Crystal record: Ta4Se3S3 (Pm)

This crystal was modelled from Nb2Se3 (P21/m) by making a 1 + 1 superlattice of Se and S (010) planes, then replacing Nb by Ta.

How was it computed?
The geometry is from r2SCAN (our DFT code, 500 eV cutoff) under symmetry constraints. Values from the hybrid HSE06 (our DFT code) and PBEsol (our DFT code) follow a separate relaxation.

Computing times, on virtual CPUs of a shared AMD EPYC server
Method | k-points | One run
r2SCAN (our DFT code) | 9×5×4 | 1.7 min on 1 CPU
PBEsol (our DFT code) | 9×5×4 | 74 s on 1 CPU
LAK (VASP) | 9×5×4 | not given
HSE06 (our DFT code) | 9×5×4 | 88 s on 6 CPUs
HISS+SOC (our DFT code) | 9×5×4 | 5.7 min on 16 CPUs
One run is the wall time to compute the 10-atom cell from scratch, at fixed geometry with those k-points, plus any analysis of its bands, orbitals and charges, which differs between methods.

The formation energy's elemental references include the S8 molecule. HSE06 tends to make a metal's bands too wide and its moments too large, so a GGA is often nearer to measurement. The density of states is a broadened average over interpolated bands, and can be 20% or more from the value at the Fermi level itself.

Where are the atoms?
The crystal is monoclinic (Pm). Its primitive cell in JSON:
{"lattice_angstrom": [[0.0, 0.0, -3.3667], [1.5561, -6.2314, 0.0], [-9.1194, 0.0374, 0.0]], "species": ["S", "S", "S", "Se", "Se", "Se", "Ta", "Ta", "Ta", "Ta"], "fractional": [[0.25, 0.4861, 0.6931], [0.25, 0.2516, 0.9947], [0.25, 0.0434, 0.3439], [0.75, 0.5277, 0.2914], [0.75, 0.7123, 0.0121], [0.75, 0.9813, 0.6606], [0.25, 0.8795, 0.8663], [0.75, 0.108, 0.1376], [0.25, 0.6857, 0.4973], [0.75, 0.3244, 0.503]]}

What does the calculation predict?
Property | r2SCAN | HSE06 | PBEsol
Formation energy (eV/atom) | −0.998 | −0.989 | −0.947
Volume per atom (Å³) | 19.11 | 18.84 | 18.28
Bulk modulus (GPa) | 83 | n/a | 100
Density of states within 0.4 eV of E_F (states/eV per atom) | 0.40 | 0.31 | 0.38

It has no band gap in r2SCAN, and the states at the Fermi level are mainly Ta d. It has none in HSE06 or HISS+SOC either.

What is known of its stability?
At 0 K, PBEsol finds no imaginary vibration at the zone centre, though the machine-learned potential PET-OMat-S finds a vibration that is very soft or unstable.